Crystal record: Pb4CdTeSSe3 (Pm)

This crystal was derived from Pb4SnS2Se3 (R3m; itself made from Pb4SnS4Te by substitution) by replacing Sn by Cd, then replacing 50% of the S by Te in an ordered pattern.

How was it computed?
PBEsol: plane-wave DFT (VASP), gave the structure
HSE06: hybrid DFT (VASP), at the PBEsol geometry

Computing times, on virtual CPUs of a shared Intel Xeon server
Method | k-points | One run
PBEsol (VASP) | 5×3×1 | 7.7 min on 1 CPU
r2SCAN (VASP) | 5×3×1 | 5.6 min on 2 CPUs
M06 (VASP) | 3×2×1 | 8.9 min on 16 CPUs
HSE06 (VASP) | 3×2×1 | 3.6 min on 16 CPUs
One run is the wall time to compute the 20-atom cell from scratch, at fixed geometry with those k-points, plus any analysis of its bands, orbitals and charges, which differs between methods.

Spin-orbit coupling is left out of the properties listed below, though the crystal holds Pb and Te. The formation energy's elemental references include the S8 molecule.

Where are the atoms?
The crystal is monoclinic (Pm). Its primitive cell in extended XYZ format, in Å:
20
Lattice="4.2756 0 0 0 -7.4193 0.0058 0 2.4873 -17.3853" pbc="T T T"
Te 0 -0.002 -15.728
Te 2.138 -3.725 -4.89
S 2.138 -3.677 -15.751
S 0 0.014 -4.996
Se 0 -4.926 -12.026
Se 2.138 -1.248 -12.221
Se 2.138 1.216 -8.641
Se 0 -2.451 -8.499
Se 0 -5.007 -2
Se 2.138 -1.185 -1.917
Cd 2.138 -6.356 -3.556
Cd 0 -2.234 -3.456
Pb 0 -7.278 -0.114
Pb 2.138 -3.881 -0.276
Pb 2.138 1.323 -13.89
Pb 0 -2.586 -14.009
Pb 0 -0.026 -10.434
Pb 2.138 -3.646 -10.333
Pb 0 -4.987 -6.891
Pb 2.138 -1.145 -6.78

What does the calculation predict?
Property | PBEsol | HSE06
Band gap (eV) | 0.40 | 0.89
Formation energy (eV/atom) | −0.474 | n/a
Volume per atom (Å³) | 27.57 | n/a
Harmonic-mean electron mass (m_e) | 0.147 | n/a

In PBEsol the gap is direct in this ordered cell; the valence edge is mainly Se p and Pb s. M06 typically makes a semiconductor's gap 0.5 eV too wide. The hybrid M06 in the program VASP disagrees on the band gap, giving 1.39 eV.

What is known of its stability?
At 0 K, the machine-learned potential PET-OMat-S finds almost no stiffness against one strain. Its PBEsol energy of mixing from Pb4CdS2Se3 and Pb4CdTe2Se3 in the R3m structure is +10 meV/atom.